Relaxed structures: HfZrO4

The amount of Y in HfZrO4 was varied, by putting it in place of one Hf atom in cells of 48 and 24 atoms. In each cell the atoms and the lattice relaxed.

HfZrO4 (P-4m2), relaxed in r2SCAN (our DFT code):
{"group": "P-4m2", "cell": {"a": 3.589, "c": 5.216}, "sites": [["Hf", "1a", 0, 0, 0], ["O", "2g", 0, 0.5, 0.1951], ["O", "2g", 0, 0.5, 0.698], ["Zr", "1c", 0.5, 0.5, 0.5]]}

HfZrO4 (P-4m2), relaxed in rVV10 (our DFT code):
{"group": "P-4m2", "cell": {"a": 3.628, "c": 5.283}, "sites": [["Hf", "1a", 0, 0, 0], ["O", "2g", 0, 0.5, 0.1941], ["O", "2g", 0, 0.5, 0.6962], ["Zr", "1c", 0.5, 0.5, 0.5]]}

HfZrO4 (P-4m2), relaxed in r2SCAN+D3(BJ) (our DFT code):
{"group": "P-4m2", "cell": {"a": 3.581, "c": 5.191}, "sites": [["Hf", "1a", 0, 0, 0], ["O", "2g", 0, 0.5, 0.1973], ["O", "2g", 0, 0.5, 0.7001], ["Zr", "1c", 0.5, 0.5, 0.5]]}

Y substituting for Hf in HfZrO4 (P-4m2), 12.5% Y, relaxed in r2SCAN (our DFT code):
{"group": "I-42m", "cell": {"a": 10.224, "c": 10.392}, "sites": [["Hf", "2b", 0, 0, 0.5], ["Hf", "4c", 0, 0.5, 0], ["Hf", "8i", 0.2495, 0.2495, 0.0013], ["O", "8i", 0.1177, 0.1177, 0.3533], ["O", "8i", 0.127, 0.127, 0.8489], ["O", "8i", 0.1283, 0.1283, 0.5995], ["O", "8i", 0.1338, 0.1338, 0.11], ["O", "16j", 0.1169, 0.3829, 0.1531], ["O", "16j", 0.1259, 0.3704, 0.4047], ["Y", "2a", 0, 0, 0], ["Zr", "16j", 0.0011, 0.2489, 0.2511]]}

Y substituting for Hf in HfZrO4 (P-4m2), 12.5% Y, relaxed in PBEsol (VASP):
{"group": "I-42m", "cell": {"a": 10.172, "c": 10.264}, "sites": [["Hf", "2b", 0, 0, 0.5], ["Hf", "4c", 0, 0.5, 0], ["Hf", "8i", 0.2493, 0.2493, 0.001], ["O", "8i", 0.1168, 0.1168, 0.3562], ["O", "8i", 0.1268, 0.1268, 0.8517], ["O", "8i", 0.129, 0.129, 0.602], ["O", "8i", 0.134, 0.134, 0.1123], ["O", "16j", 0.1159, 0.3833, 0.1494], ["O", "16j", 0.1262, 0.3696, 0.4016], ["Y", "2a", 0, 0, 0], ["Zr", "16j", 0.0007, 0.2492, 0.2513]]}

Y substituting for Hf in HfZrO4 (P-4m2), 12.5% Y, relaxed in rVV10 (our DFT code):
{"group": "I-42m", "cell": {"a": 10.332, "c": 10.527}, "sites": [["Hf", "2b", 0, 0, 0.5], ["Hf", "4c", 0, 0.5, 0], ["Hf", "8i", 0.2495, 0.2495, 0.0015], ["O", "8i", 0.1184, 0.1184, 0.3526], ["O", "8i", 0.1269, 0.1269, 0.8483], ["O", "8i", 0.1279, 0.1279, 0.5991], ["O", "8i", 0.1334, 0.1334, 0.1092], ["O", "16j", 0.1175, 0.3824, 0.6543], ["O", "16j", 0.1259, 0.3709, 0.4054], ["Y", "2a", 0, 0, 0], ["Zr", "16j", 0.0012, 0.2486, 0.2508]]}

Y substituting for Hf in HfZrO4 (P-4m2), 12.5% Y, relaxed in r2SCAN+D3(BJ) (our DFT code):
{"group": "I-42m", "cell": {"a": 10.2, "c": 10.342}, "sites": [["Hf", "2b", 0, 0, 0.5], ["Hf", "4c", 0, 0.5, 0], ["Hf", "8i", 0.2493, 0.2493, 0.0013], ["O", "8i", 0.1175, 0.1175, 0.3543], ["O", "8i", 0.1269, 0.1269, 0.85], ["O", "8i", 0.1286, 0.1286, 0.6007], ["O", "8i", 0.1338, 0.1338, 0.1109], ["O", "16j", 0.1166, 0.3829, 0.152], ["O", "16j", 0.126, 0.3701, 0.4036], ["Y", "2a", 0, 0, 0], ["Zr", "16j", 0.001, 0.2489, 0.2511]]}

Y substituting for Hf in HfZrO4 (P-4m2), 25% Y, spin-polarized, relaxed in r2SCAN (our DFT code):
{"group": "I-4m2", "cell": {"a": 7.27, "c": 10.407}, "sites": [["Hf", "2b", 0, 0, 0.5], ["Hf", "4f", 0, 0.5, 0.503], ["O", "8i", 0, 0.2218, 0.35], ["O", "8i", 0, 0.2467, 0.8478], ["O", "8i", 0, 0.2576, 0.5964], ["O", "8i", 0, 0.2736, 0.1095], ["Y", "2a", 0, 0, 0], ["Zr", "8h", 0.2481, 0.2519, 0.25]]}

Y substituting for Hf in HfZrO4 (P-4m2), 25% Y, spin-polarized, relaxed in PBEsol (VASP):
{"group": "I-4m2", "cell": {"a": 7.231, "c": 10.295}, "sites": [["Hf", "2b", 0, 0, 0.5], ["Hf", "4f", 0, 0.5, 0.5032], ["O", "8i", 0, 0.2224, 0.3533], ["O", "8i", 0, 0.2467, 0.8508], ["O", "8i", 0, 0.2581, 0.5993], ["O", "8i", 0, 0.2737, 0.1117], ["Y", "2a", 0, 0, 0], ["Zr", "8h", 0.2482, 0.2518, 0.25]]}

Y substituting for Hf in HfZrO4 (P-4m2), 25% Y, spin-polarized, relaxed in rVV10 (our DFT code):
{"group": "I-4m2", "cell": {"a": 7.342, "c": 10.544}, "sites": [["Hf", "2b", 0, 0, 0.5], ["Hf", "4f", 0, 0.5, 0.5027], ["O", "8i", 0, 0.2224, 0.3493], ["O", "8i", 0, 0.2464, 0.8472], ["O", "8i", 0, 0.2574, 0.5961], ["O", "8i", 0, 0.2728, 0.1088], ["Y", "2a", 0, 0, 0], ["Zr", "8h", 0.2482, 0.2518, 0.25]]}

Y substituting for Hf in HfZrO4 (P-4m2), 25% Y, spin-polarized, relaxed in r2SCAN+D3(BJ) (our DFT code):
{"group": "I-4m2", "cell": {"a": 7.252, "c": 10.362}, "sites": [["Hf", "2b", 0, 0, 0.5], ["Hf", "4f", 0, 0.5, 0.503], ["O", "8i", 0, 0.2221, 0.3511], ["O", "8i", 0, 0.2465, 0.8488], ["O", "8i", 0, 0.2579, 0.5976], ["O", "8i", 0, 0.2735, 0.1103], ["Y", "2a", 0, 0, 0], ["Zr", "8h", 0.2482, 0.2518, 0.25]]}
